Relaxed structures: RhBiSe

Biaxial strain was applied to RhBiSe in the (111) plane. Positive strain is tensile. The atoms and the rest of the lattice relaxed, so that the only stress is the imposed one.

RhBiSe (P213), relaxed in HSE06 (VASP):
{"group": "P2_13", "cell": {"a": 6.292}, "sites": [["Bi", "4a", 0.1288, 0.6288, 0.8712], ["Rh", "4a", 0.0135, 0.0135, 0.0135], ["Se", "4a", 0.1214, 0.8786, 0.3786]]}

RhBiSe (P213), relaxed in PBEsol (VASP):
{"group": "P2_13", "cell": {"a": 6.281}, "sites": [["Bi", "4a", 0.1305, 0.6305, 0.8695], ["Rh", "4a", 0.0157, 0.0157, 0.0157], ["Se", "4a", 0.1228, 0.8772, 0.3772]]}

RhBiSe (P213), +1% biaxial strain in the (111) plane, relaxed in HSE06 (VASP):
{"group": "R3", "cell": {"a": 8.988, "c": 10.813}, "sites": [["Bi", "3a", 0, 0, 0.6296], ["Bi", "9b", 0.004, 0.2522, 0.1231], ["Rh", "3a", 0, 0, 0.9867], ["Rh", "9b", 0.0085, 0.5174, 0.0046], ["Se", "3a", 0, 0, 0.3776], ["Se", "9b", 0.0058, 0.7526, 0.8744]]}

RhBiSe (P213), +1% biaxial strain in the (111) plane, relaxed in PBEsol (VASP):
{"group": "R3", "cell": {"a": 8.971, "c": 10.779}, "sites": [["Bi", "3a", 0, 0, 0.6317], ["Bi", "9b", 0.0063, 0.2534, 0.1223], ["Rh", "3a", 0, 0, 0.9841], ["Rh", "9b", 0.0103, 0.5205, 0.0053], ["Se", "3a", 0, 0, 0.3763], ["Se", "9b", 0.0039, 0.7515, 0.875]]}

RhBiSe (P213), +1% biaxial strain in the (111) plane, relaxed in r2SCAN (VASP):
{"group": "R3", "cell": {"a": 9.06, "c": 10.897}, "sites": [["Bi", "3a", 0, 0, 0.6298], ["Bi", "9b", 0.0046, 0.2526, 0.123], ["Rh", "3a", 0, 0, 0.9871], ["Rh", "9b", 0.0082, 0.5169, 0.0045], ["Se", "3a", 0, 0, 0.3773], ["Se", "9b", 0.0055, 0.7524, 0.8745]]}

RhBiSe (P213), +2% biaxial strain in the (111) plane, relaxed in HSE06 (VASP):
{"group": "R3", "cell": {"a": 9.077, "c": 10.728}, "sites": [["Bi", "3a", 0, 0, 0.6304], ["Bi", "9b", 0.003, 0.252, 0.1224], ["Rh", "3a", 0, 0, 0.9868], ["Rh", "9b", 0.008, 0.5169, 0.0046], ["Se", "3a", 0, 0, 0.3767], ["Se", "9b", 0.0068, 0.7528, 0.875]]}

RhBiSe (P213), +2% biaxial strain in the (111) plane, relaxed in PBEsol (VASP):
{"group": "R3", "cell": {"a": 9.06, "c": 10.68}, "sites": [["Bi", "3a", 0, 0, 0.6329], ["Bi", "9b", 0.0052, 0.2531, 0.1215], ["Rh", "3a", 0, 0, 0.984], ["Rh", "9b", 0.0101, 0.5201, 0.0055], ["Se", "3a", 0, 0, 0.3753], ["Se", "9b", 0.0049, 0.7515, 0.8757]]}

RhBiSe (P213), +2% biaxial strain in the (111) plane, relaxed in r2SCAN (VASP):
{"group": "R3", "cell": {"a": 9.15, "c": 10.807}, "sites": [["Bi", "3a", 0, 0, 0.6306], ["Bi", "9b", 0.0036, 0.2523, 0.1223], ["Rh", "3a", 0, 0, 0.9873], ["Rh", "9b", 0.0076, 0.5162, 0.0045], ["Se", "3a", 0, 0, 0.3764], ["Se", "9b", 0.0062, 0.7524, 0.8751]]}

RhBiSe (P213), +3% biaxial strain in the (111) plane, relaxed in HSE06 (VASP):
{"group": "R3", "cell": {"a": 9.166, "c": 10.643}, "sites": [["Bi", "3a", 0, 0, 0.6312], ["Bi", "9b", 0.0021, 0.2517, 0.1217], ["Rh", "3a", 0, 0, 0.987], ["Rh", "9b", 0.0074, 0.5163, 0.0047], ["Se", "3a", 0, 0, 0.3757], ["Se", "9b", 0.0077, 0.753, 0.8756]]}

RhBiSe (P213), +3% biaxial strain in the (111) plane, relaxed in PBEsol (VASP):
{"group": "R3", "cell": {"a": 9.149, "c": 10.58}, "sites": [["Bi", "3a", 0, 0, 0.6342], ["Bi", "9b", 0.0042, 0.2529, 0.1206], ["Rh", "3a", 0, 0, 0.9837], ["Rh", "9b", 0.01, 0.5198, 0.0056], ["Se", "3a", 0, 0, 0.3744], ["Se", "9b", 0.0057, 0.7515, 0.8764]]}

RhBiSe (P213), +3% biaxial strain in the (111) plane, relaxed in r2SCAN (VASP):
{"group": "R3", "cell": {"a": 9.24, "c": 10.718}, "sites": [["Bi", "3a", 0, 0, 0.6315], ["Bi", "9b", 0.0026, 0.252, 0.1215], ["Rh", "3a", 0, 0, 0.9873], ["Rh", "9b", 0.0071, 0.5156, 0.0046], ["Se", "3a", 0, 0, 0.3756], ["Se", "9b", 0.0071, 0.7524, 0.8757]]}

RhBiSe (P213), +3% biaxial strain in the (111) plane, other dimensions held, relaxed in HSE06 (VASP):
{"group": "R3", "cell": {"a": 9.166, "c": 10.899}, "sites": [["Bi", "3a", 0, 0, 0.6294], ["Bi", "9b", 0.0026, 0.2516, 0.1229], ["Rh", "3a", 0, 0, 0.9878], ["Rh", "9b", 0.0073, 0.5156, 0.0043], ["Se", "3a", 0, 0, 0.3776], ["Se", "9b", 0.0069, 0.753, 0.8745]]}

RhBiSe (P213), +3% biaxial strain in the (111) plane, other dimensions held, relaxed in PBEsol (VASP):
{"group": "R3", "cell": {"a": 9.149, "c": 10.879}, "sites": [["Bi", "3a", 0, 0, 0.6316], ["Bi", "9b", 0.0052, 0.253, 0.1221], ["Rh", "3a", 0, 0, 0.985], ["Rh", "9b", 0.0095, 0.5192, 0.0052], ["Se", "3a", 0, 0, 0.3761], ["Se", "9b", 0.0049, 0.7518, 0.8751]]}

RhBiSe (P213), +3% biaxial strain in the (111) plane, other dimensions held, relaxed in r2SCAN (VASP):
{"group": "R3", "cell": {"a": 9.24, "c": 10.986}, "sites": [["Bi", "3a", 0, 0, 0.6296], ["Bi", "9b", 0.0031, 0.2519, 0.1228], ["Rh", "3a", 0, 0, 0.9884], ["Rh", "9b", 0.0069, 0.5148, 0.0041], ["Se", "3a", 0, 0, 0.3773], ["Se", "9b", 0.0063, 0.7526, 0.8746]]}
